Relaxed structures: MgHfN2

In MgHfN2, a fraction x of the Hf atoms was replaced by Zr. Every composition used one cell of 12 atoms with 3 of these sites, and the atoms and the lattice relaxed.

MgHfN2 (R-3m), relaxed in r2SCAN (VASP):
{"group": "R-3m", "cell": {"a": 3.173, "c": 15.307}, "sites": [["Hf", "3b", 0, 0, 0.5], ["Mg", "3a", 0, 0, 0], ["N", "6c", 0, 0, 0.2455]]}

Mg3Hf2ZrN6 (C2/m), relaxed in r2SCAN (VASP):
{"group": "C2/m", "cell": {"a": 5.518, "b": 9.558, "c": 5.43, "beta": 109.8}, "sites": [["Hf", "4h", 0, 0.3333, 0.5], ["Mg", "2b", 0, 0.5, 0], ["Mg", "4g", 0, 0.1671, 0], ["N", "4i", 0.243, 0.5, 0.7378], ["N", "8j", 0.2472, 0.1681, 0.7372], ["Zr", "2c", 0, 0, 0.5]]}

Mg3Hf2ZrN6 (C2/m), relaxed in PBEsol (VASP):
{"group": "C2/m", "cell": {"a": 5.503, "b": 9.531, "c": 5.414, "beta": 109.8}, "sites": [["Hf", "4h", 0, 0.3333, 0.5], ["Mg", "2b", 0, 0.5, 0], ["Mg", "4g", 0, 0.1669, 0], ["N", "4i", 0.2433, 0.5, 0.7374], ["N", "8j", 0.2469, 0.1679, 0.7368], ["Zr", "2c", 0, 0, 0.5]]}

Mg3HfZr2N6 (C2/m), relaxed in PBEsol (VASP):
{"group": "C2/m", "cell": {"a": 5.523, "b": 9.565, "c": 5.421, "beta": 109.86}, "sites": [["Hf", "2d", 0, 0.5, 0.5], ["Mg", "2a", 0, 0, 0], ["Mg", "4g", 0, 0.3336, 0], ["N", "4i", 0.2483, 0, 0.7373], ["N", "8j", 0.2447, 0.3346, 0.7379], ["Zr", "4h", 0, 0.1667, 0.5]]}

MgZrN2 (R-3m), relaxed in r2SCAN (VASP):
{"group": "R-3m", "cell": {"a": 3.212, "c": 15.368}, "sites": [["Mg", "3a", 0, 0, 0], ["N", "6c", 0, 0, 0.2463], ["Zr", "3b", 0, 0, 0.5]]}
